Relaxed structures: CoFe

Films of CoFe with (100) faces were cut to different thicknesses. Each has the bulk's composition, and bare surfaces. The in-plane lattice was held at the bulk's, and all atoms relaxed.

The (100) surface of CoFe (Cmmm), 9.7 Å film, spin-polarized, relaxed in PBEsol (Quantum ESPRESSO):
14
Lattice="3.9428 0 0 0 3.9819 0 0 0 21.337" pbc="T T F"
Fe 0 1.991 6.504
Co 1.971 0 6.6
Co 1.971 1.991 7.839
Fe 0 0 7.863
Co 1.971 0 9.291
Fe 0 1.991 9.272
Fe 0 0 10.668
Co 1.971 1.991 10.668
Co 1.971 0 12.046
Fe 0 1.991 12.065
Fe 0 0 13.474
Co 1.971 1.991 13.498
Co 1.971 0 14.737
Fe 0 1.991 14.833
